Relaxed structures: Ba4Ni

One point defect at a time was put into Ba4Ni: Ba vacancy (14-fold site); Ba interstitial; O interstitial. The perfect cell has 30 atoms. Its lattice was held, and the atoms relaxed.

A neutral Ba vacancy (14-fold site) in Ba4Ni (Fdd2), 30-atom cell, relaxed in r2SCAN:
29
Lattice="-7.4521 -7.6304 0 -7.4521 7.6304 0 -7.4521 0 -13.7084" pbc="T T T"
Ni -11.167 -3.824 -13.52
Ba -13.219 -1.422 -13.507
Ba -16.543 1.415 -13.538
Ba -12.829 -5.197 -11.438
Ba -9.449 -2.512 -11.421
Ba -16.939 -2.469 -11.269
Ni -14.916 -0.004 -11.244
Ba -12.816 2.409 -11.24
Ba -13.214 -1.339 -9.164
Ba -16.63 1.249 -9.178
Ba -9.052 1.31 -8.969
Ni -10.97 3.586 -9.008
Ba -12.9 2.628 -7.017
Ba -9.531 5.107 -6.939
Ba -12.876 -5.251 -6.684
Ba -9.499 -2.395 -6.681
Ni -7.594 0.106 -6.458
Ba -5.798 -1.287 -4.586
Ba -9.217 1.401 -4.569
Ba -9.105 -6.193 -4.428
Ni -11.197 -3.801 -4.44
Ba -13.265 -1.389 -4.439
Ba -9.517 -2.436 -2.34
Ba -5.425 2.501 -2.325
Ni -14.9 0.014 -2.14
Ba -12.86 2.428 -2.116
Ba -9.517 5.252 -2.112
Ba -1.708 1.37 -0.069
Ba -13.229 -1.322 -0.045

A neutral Ba vacancy (14-fold site) in Ba4Ni (Fdd2), 30-atom cell, relaxed in PBEsol:
29
Lattice="-7.1974 -7.4619 0 -7.1974 7.4619 0 -7.1974 0 -13.2169" pbc="T T T"
Ba -19.922 -1.229 -13.208
Ni -10.788 -3.732 -13.054
Ba -16.038 1.342 -13.07
Ba -12.714 -1.331 -13.048
Ba -12.449 -5.012 -11.005
Ba -9.081 -2.51 -10.987
Ba -16.31 -2.453 -10.882
Ni -14.412 0.001 -10.859
Ba -12.448 2.41 -10.853
Ba -12.715 -1.252 -8.817
Ba -16.129 1.166 -8.817
Ba -8.81 1.243 -8.678
Ni -10.63 3.533 -8.701
Ba -12.494 2.578 -6.722
Ba -9.137 4.933 -6.657
Ba -12.488 -5.073 -6.465
Ba -9.109 -2.387 -6.464
Ni -7.318 0.102 -6.286
Ba -5.534 -1.21 -4.432
Ba -8.93 1.305 -4.382
Ba -8.842 -6.106 -4.278
Ni -10.805 -3.717 -4.298
Ba -12.746 -1.312 -4.284
Ba -9.135 -2.442 -2.229
Ba -5.278 2.504 -2.217
Ni -14.385 0.014 -2.066
Ba -12.471 2.426 -2.055
Ba -9.128 5.086 -2.051
Ba -1.697 1.28 -0.034

A neutral Ba interstitial in Ba4Ni (Fdd2), 30-atom cell, relaxed in r2SCAN:
31
Lattice="-7.4521 -7.6304 0 -7.4521 7.6304 0 -7.4521 0 -13.7084" pbc="T T T"
Ni -11.183 -3.773 -13.479
Ba -13.314 -1.417 -13.498
Ba -16.55 1.427 -13.502
Ba -9.392 0.46 -12.985
Ba -12.997 -5.264 -11.552
Ba -17.052 -2.402 -11.267
Ba -9.55 -2.865 -11.152
Ni -14.945 0.001 -11.202
Ba -12.881 2.403 -11.166
Ba -13.263 -1.423 -9.171
Ba -16.609 1.25 -9.091
Ba -9.134 1.478 -8.857
Ni -11.245 3.831 -8.901
Ba -13.37 6.196 -8.916
Ba -9.676 5.328 -6.92
Ba -12.87 2.396 -6.805
Ba -12.742 -5.278 -6.696
Ba -9.548 -2.366 -6.629
Ni -7.501 0.058 -6.555
Ba -8.924 1.892 -4.732
Ba -9.167 -6.269 -4.465
Ba -13.51 -1.519 -4.456
Ba -5.908 -1.385 -4.459
Ni -11.039 -3.7 -4.176
Ba -9.883 -1.325 -2.852
Ba -12.66 2.308 -2.152
Ba -5.307 2.5 -2.22
Ba -9.591 5.298 -2.043
Ni -15.115 0.278 -1.865
Ba -8.886 -4.348 -1.33
Ba -13.263 -1.378 -0.035

A neutral Ba interstitial in Ba4Ni (Fdd2), 30-atom cell, relaxed in PBEsol:
31
Lattice="-7.1974 -7.4619 0 -7.1974 7.4619 0 -7.1974 0 -13.2169" pbc="T T T"
Ba -20.007 -1.312 -13.188
Ba -12.858 -1.378 -13.053
Ni -10.823 -3.691 -13.016
Ba -16.041 1.387 -12.973
Ba -9.155 0.515 -12.571
Ba -12.619 -5.102 -11.132
Ba -16.433 -2.411 -10.891
Ni -14.438 -0.018 -10.808
Ba -12.513 2.378 -10.778
Ba -9.202 -2.772 -10.743
Ba -12.763 -1.341 -8.816
Ba -16.108 1.187 -8.757
Ni -10.873 3.733 -8.611
Ba -12.852 6.112 -8.612
Ba -8.884 1.382 -8.54
Ba -9.279 5.13 -6.665
Ba -12.348 -5.1 -6.468
Ba -12.496 2.397 -6.538
Ba -9.151 -2.347 -6.332
Ni -7.212 0.068 -6.348
Ba -8.633 1.807 -4.528
Ba -8.93 -6.232 -4.353
Ba -13.018 -1.471 -4.298
Ba -5.641 -1.305 -4.272
Ni -10.621 -3.639 -3.995
Ba -9.579 -1.252 -2.624
Ba -12.174 2.223 -2.132
Ba -5.158 2.472 -2.078
Ba -9.201 5.137 -1.963
Ni -14.583 0.252 -1.845
Ba -8.479 -4.248 -1.417

A neutral O interstitial in Ba4Ni (Fdd2), 30-atom cell, relaxed in r2SCAN:
31
Lattice="-7.4521 -7.6304 0 -7.4521 7.6304 0 -7.4521 0 -13.7084" pbc="T T T"
Ni -11.199 -3.783 -13.53
Ba -13.263 -1.409 -13.497
Ba -16.576 1.47 -13.493
Ba -12.847 -5.21 -11.464
Ba -9.499 -2.42 -11.47
Ba -16.992 -2.36 -11.191
Ni -14.925 0.03 -11.23
Ba -12.839 2.402 -11.19
Ba -13.258 -1.358 -9.17
Ba -16.578 1.407 -9.131
Ba -9.1 1.43 -8.942
Ni -11.169 3.812 -8.929
Ba -13.25 6.191 -8.937
Ba -12.806 2.423 -6.848
Ba -9.519 5.188 -6.848
Ba -12.763 -5.21 -6.674
Ba -9.579 -2.446 -6.684
Ni -7.441 -0.002 -6.655
O -10.668 -4.4 -5.57
Ba -5.826 -1.396 -4.58
Ba -9.106 1.374 -4.581
Ba -9.194 -6.096 -4.495
Ba -13.319 -1.377 -4.335
Ni -11.331 -3.62 -4.021
Ba -9.507 -2.342 -2.179
Ba -5.482 2.419 -2.203
Ni -14.927 0.024 -2.078
Ba -12.852 2.401 -2.087
Ba -9.572 5.286 -2.102
Ba -13.187 -1.457 -0.16
Ba -1.677 1.398 -0.017

A neutral O interstitial in Ba4Ni (Fdd2), 30-atom cell, relaxed in PBEsol:
31
Lattice="-7.1974 -7.4619 0 -7.1974 7.4619 0 -7.1974 0 -13.2169" pbc="T T T"
Ba -8.883 1.297 -13.197
Ni -10.816 -3.697 -13.058
Ba -12.747 -1.308 -13.03
Ba -16.081 1.374 -13.026
Ba -12.482 -5.004 -11.02
Ba -9.121 -2.433 -11.026
Ba -16.341 -2.367 -10.812
Ni -14.424 0.035 -10.839
Ba -12.479 2.414 -10.81
Ba -12.75 -1.24 -8.809
Ba -16.096 1.31 -8.764
Ba -8.871 1.346 -8.644
Ni -10.795 3.738 -8.634
Ba -12.73 6.13 -8.639
Ba -12.444 2.456 -6.58
Ba -9.14 5.007 -6.579
Ba -12.434 -5.022 -6.453
Ba -9.175 -2.433 -6.48
Ni -7.191 0.011 -6.438
O -10.271 -4.381 -5.448
Ba -5.562 -1.289 -4.388
Ba -8.87 1.266 -4.382
Ba -8.918 -6.08 -4.324
Ba -12.78 -1.279 -4.196
Ni -10.92 -3.55 -3.908
Ba -9.097 -2.389 -2.092
Ba -5.347 2.439 -2.105
Ni -14.397 0.011 -2.001
Ba -12.475 2.412 -2.022
Ba -9.164 5.097 -2.032
Ba -12.674 -1.331 -0.09
